Computed properties of TaNbCo6 (P4/mmm)

The starting structure is that of TaCo3 (Pm-3m), with half of the Ta replaced by Nb in one ordered arrangement.

We optimised the atoms and lattice with plane-wave PBE in VASP, keeping the symmetry. For comparison we relaxed it with the machine-learned potential MACE-MPA-0.

Computing times, on virtual CPUs of a shared server
Method | k-points | One run
PBE (VASP) | 11×11×6 | 3.9 min on 2 CPUs
MACE-MPA-0 | n/a | under 1 s on 1 CPU
One run is the wall time to compute the 8-atom cell from scratch, at fixed geometry with those k-points, plus any analysis of its bands, orbitals and charges, which differs between methods.

The density of states is a broadened average over interpolated bands, and can be 20% or more from the value at the Fermi level itself. The properties listed below are for a state with no moment on Co. The k-mesh alone can make changes of about 3% in the density of states, so its trend here is hardly resolved.

Property | PBE | MACE-MPA-0
Formation energy (eV/atom) | −0.206 | −0.197
Volume per atom (Å³) | 11.97 | 12.18
Bulk modulus (GPa) | n/a | 238
Density of states at E_F (states/eV per atom) | 1.02 | n/a

It has no band gap in PBE, and the states at the Fermi level are mainly Co d.

At 0 K, MACE-MPA-0 finds no imaginary vibration in a supercell of 32 atoms.

data_TaNbCo6
_symmetry_space_group_name_H-M 'P4/mmm'
_symmetry_Int_Tables_number 123
_cell_length_a 3.632
_cell_length_b 3.632
_cell_length_c 7.261
_cell_angle_alpha 90
_cell_angle_beta 90
_cell_angle_gamma 90
loop_
_atom_site_label
_atom_site_fract_x
_atom_site_fract_y
_atom_site_fract_z
Co1 0.5 0.5 0
Co2 0 0.5 0.2503
Co3 0.5 0.5 0.5
Nb1 0 0 0.5
Ta1 0 0 0